Relaxed structures: Pd2In3

In Pd2In3, a fraction x of the In atoms was replaced by Ga. Every composition used one cell of 10 atoms with 6 of these sites, and the atoms and the lattice relaxed.

Pd2In3 (C2/m), relaxed in r2SCAN (VASP):
{"group": "C2/m", "cell": {"a": 7.905, "b": 4.569, "c": 5.549, "beta": 90.05}, "sites": [["In", "2a", 0, 0, 0], ["In", "4i", 0.1666, 0.5, 0.645], ["Pd", "4i", 0.1665, 0.5, 0.1496]]}

Pd2In3 (C2/m), relaxed in PBEsol (VASP):
{"group": "C2/m", "cell": {"a": 7.849, "b": 4.537, "c": 5.509, "beta": 90.05}, "sites": [["In", "2a", 0, 0, 0], ["In", "4i", 0.1666, 0.5, 0.6443], ["Pd", "4i", 0.1665, 0.5, 0.1481]]}

Pd2In2Ga (Cm), relaxed in r2SCAN (VASP):
{"group": "Cm", "cell": {"a": 7.814, "b": 4.523, "c": 5.359, "beta": 90.03}, "sites": [["Ga", "2a", 0.1663, 0.5, 0.3519], ["In", "2a", 0.0001, 0, 0.017], ["In", "2a", 0.333, 0, 0.6373], ["Pd", "2a", 0.1665, 0.5, 0.8453], ["Pd", "2a", 0.3341, 0, 0.1485]]}

Pd2In2Ga (Cm), relaxed in PBEsol (VASP):
{"group": "Cm", "cell": {"a": 7.775, "b": 4.501, "c": 5.323, "beta": 90.09}, "sites": [["Ga", "2a", 0.1663, 0.5, 0.3526], ["In", "2a", 0.0002, 0, 0.0163], ["In", "2a", 0.3328, 0, 0.6367], ["Pd", "2a", 0.1664, 0.5, 0.8479], ["Pd", "2a", 0.3343, 0, 0.1465]]}

Pd2InGa2 (Cm), relaxed in r2SCAN (VASP):
{"group": "Cm", "cell": {"a": 7.465, "b": 4.303, "c": 5.433, "beta": 90.08}, "sites": [["Ga", "2a", 0.3338, 0, 0.3499], ["Ga", "2a", 0.4999, 0.5, 0.0165], ["In", "2a", 0.1662, 0.5, 0.6329], ["Pd", "2a", 0.1666, 0.5, 0.1444], ["Pd", "2a", 0.3335, 0, 0.8564]]}

Pd2InGa2 (Cm), relaxed in PBEsol (VASP):
{"group": "Cm", "cell": {"a": 7.43, "b": 4.284, "c": 5.404, "beta": 90.08}, "sites": [["Ga", "2a", 0, 0, 0.0152], ["Ga", "2a", 0.3336, 0, 0.3511], ["In", "2a", 0.1662, 0.5, 0.6327], ["Pd", "2a", 0.1667, 0.5, 0.1433], ["Pd", "2a", 0.3335, 0, 0.8577]]}

Pd2Ga3 (C2/m), relaxed in r2SCAN (VASP):
{"group": "C2/m", "cell": {"a": 7.366, "b": 4.257, "c": 5.18, "beta": 90.12}, "sites": [["Ga", "2a", 0, 0, 0], ["Ga", "4i", 0.1661, 0.5, 0.6388], ["Pd", "4i", 0.1668, 0.5, 0.1518]]}

Pd2Ga3 (C2/m), relaxed in PBEsol (VASP):
{"group": "C2/m", "cell": {"a": 7.343, "b": 4.245, "c": 5.162, "beta": 90.02}, "sites": [["Ga", "2a", 0, 0, 0], ["Ga", "4i", 0.1665, 0.5, 0.6386], ["Pd", "4i", 0.1665, 0.5, 0.1503]]}
